Monoclinic Ir8AgAu from first principles

Ir8AgAu was built from Pt4Ag (R-3m) by replacing 50% of the Ag by Au in an ordered pattern, then replacing Pt by Cu, then replacing Cu by Ir.

We optimised the atoms and lattice with plane-wave r2SCAN, keeping the symmetry. For comparison we relaxed it with the hybrid HSE06, PBEsol and the machine-learned potential PET-OMat-S.

Computing times, on virtual CPUs of a shared AMD EPYC server
Method | k-points | One run
r2SCAN | 12×7×3 | 1.8 min on 1 CPU
PBEsol | 12×7×3 | 68 s on 1 CPU
r2SCAN+SOC | 12×7×3 | 78 s on 4 CPUs
HSE06 | 11×7×3 | 62 s on 8 CPUs
HSE03 | 11×7×3 | 54 s on 8 CPUs
PET-OMat-S | n/a | under 1 s on 1 CPU
One run is the wall time to compute the 10-atom cell from scratch, at fixed geometry with those k-points, plus any analysis of its bands, orbitals and charges, which differs between methods.

HSE06 tends to make a metal's bands too wide and its moments too large, so a GGA is often nearer to measurement. The density of states is a broadened average over interpolated bands, and can be 20% or more from the value at the Fermi level itself.

data_Ir8AgAu
_symmetry_space_group_name_H-M 'P2/m'
_symmetry_Int_Tables_number 10
_cell_length_a 4.744
_cell_length_b 2.739
_cell_length_c 11.461
_cell_angle_alpha 90
_cell_angle_beta 98.06
_cell_angle_gamma 90
loop_
_atom_site_label
_atom_site_fract_x
_atom_site_fract_y
_atom_site_fract_z
Au1 0 0 0
Ag1 0.5 0.5 0
Ir1 0.1992 0 0.5981
Ir2 0.3009 0.5 0.4033
Ir3 0.0967 0.5 0.7888
Ir4 0.4017 0 0.2123

Property | r2SCAN | HSE06 | PBEsol | PET-OMat-S
Formation energy (eV/atom) | 0.134 | 0.158 | 0.127 | 0.131
Volume per atom (Å³) | 14.74 | 14.56 | 14.53 | 15.08
Bulk modulus (GPa) | 297 | 306 | 313 | 258
Density of states at E_F (states/eV per atom) | 0.89 | 0.74 | 0.90 | n/a
Shear modulus (GPa) | 135 | 141 | 144 | 114
Debye temperature from elasticity (K) | 346 | 353 | 357 | 319
Highest phonon at Γ (cm⁻¹) | n/a | 234 | 231 | 216

It has no band gap in r2SCAN, and the states at the Fermi level are mainly Ir d. It has none in HSE06 or HSE03 either.

At 0 K, PBEsol finds no imaginary vibration at the zone centre. In r2SCAN it is unstable against its elements.